Relaxed structures: Sb2Te3

In Sb2Te3, every Te atom was replaced by S or Se. Each began in the structure of Sb2Te3, and the atoms and the lattice relaxed within its symmetry.

Sb2Te3 (R-3m), relaxed in PBE+D3(BJ):
{"group": "R-3m", "cell": {"a": 4.273, "c": 29.895}, "sites": [["Sb", "6c", 0, 0, 0.3989], ["Te", "3a", 0, 0, 0], ["Te", "6c", 0, 0, 0.2104]]}

Sb2S3 (R-3m), relaxed in PBE+D3(BJ):
{"group": "R-3m", "cell": {"a": 3.88, "c": 27.226}, "sites": [["S", "3a", 0, 0, 0], ["S", "6c", 0, 0, 0.2144], ["Sb", "6c", 0, 0, 0.3993]]}
